Relaxed structures: Hg6ZnSeTe6

Biaxial strain was applied to Hg6ZnSeTe6 in the (0001) plane. Positive strain is tensile. Indices refer to the conventional cell of the ordered crystal (R3m). The atoms and the rest of the lattice relaxed, so that the only stress is the imposed one.

Hg6ZnSeTe6 (R3m), -1% biaxial strain in the (0001) plane, relaxed in PBE (Quantum ESPRESSO):
{"group": "R3m", "cell": {"a": 4.581, "c": 79.925}, "sites": [["Hg", "3a", 0, 0, 0.2828], ["Hg", "3a", 0, 0, 0.4303], ["Hg", "3a", 0, 0, 0.5722], ["Hg", "3a", 0, 0, 0.7145], ["Hg", "3a", 0, 0, 0.8562], ["Hg", "3a", 0, 0, 0.9986], ["Se", "3a", 0, 0, 0.2491], ["Te", "3a", 0, 0, 0.1102], ["Te", "3a", 0, 0, 0.3945], ["Te", "3a", 0, 0, 0.5362], ["Te", "3a", 0, 0, 0.6787], ["Te", "3a", 0, 0, 0.8202], ["Te", "3a", 0, 0, 0.9629], ["Zn", "3a", 0, 0, 0.1438]]}

Hg6ZnSeTe6 (R3m), +1% biaxial strain in the (0001) plane, relaxed in PBE (Quantum ESPRESSO):
{"group": "R3m", "cell": {"a": 4.673, "c": 78.761}, "sites": [["Hg", "3a", 0, 0, 0.001], ["Hg", "3a", 0, 0, 0.1434], ["Hg", "3a", 0, 0, 0.2852], ["Hg", "3a", 0, 0, 0.4275], ["Hg", "3a", 0, 0, 0.5695], ["Hg", "3a", 0, 0, 0.7167], ["Se", "3a", 0, 0, 0.7511], ["Te", "3a", 0, 0, 0.0374], ["Te", "3a", 0, 0, 0.1801], ["Te", "3a", 0, 0, 0.3217], ["Te", "3a", 0, 0, 0.4641], ["Te", "3a", 0, 0, 0.6059], ["Te", "3a", 0, 0, 0.8902], ["Zn", "3a", 0, 0, 0.8562]]}

Hg6ZnSeTe6 (R3m), +2% biaxial strain in the (0001) plane, relaxed in PBE (Quantum ESPRESSO):
{"group": "R3m", "cell": {"a": 4.72, "c": 78.173}, "sites": [["Hg", "3a", 0, 0, 0.2835], ["Hg", "3a", 0, 0, 0.4307], ["Hg", "3a", 0, 0, 0.5727], ["Hg", "3a", 0, 0, 0.715], ["Hg", "3a", 0, 0, 0.8567], ["Hg", "3a", 0, 0, 0.9991], ["Se", "3a", 0, 0, 0.2488], ["Te", "3a", 0, 0, 0.1096], ["Te", "3a", 0, 0, 0.3939], ["Te", "3a", 0, 0, 0.5357], ["Te", "3a", 0, 0, 0.6782], ["Te", "3a", 0, 0, 0.8198], ["Te", "3a", 0, 0, 0.9624], ["Zn", "3a", 0, 0, 0.1439]]}

Hg6ZnSeTe6 (R3m), +2% biaxial strain in the (0001) plane, other dimensions held, relaxed in PBE (Quantum ESPRESSO):
{"group": "R3m", "cell": {"a": 4.72, "c": 79.342}, "sites": [["Hg", "3a", 0, 0, 0.2834], ["Hg", "3a", 0, 0, 0.4305], ["Hg", "3a", 0, 0, 0.5725], ["Hg", "3a", 0, 0, 0.7148], ["Hg", "3a", 0, 0, 0.8566], ["Hg", "3a", 0, 0, 0.999], ["Se", "3a", 0, 0, 0.2491], ["Te", "3a", 0, 0, 0.1097], ["Te", "3a", 0, 0, 0.3941], ["Te", "3a", 0, 0, 0.5358], ["Te", "3a", 0, 0, 0.6783], ["Te", "3a", 0, 0, 0.8199], ["Te", "3a", 0, 0, 0.9626], ["Zn", "3a", 0, 0, 0.1437]]}
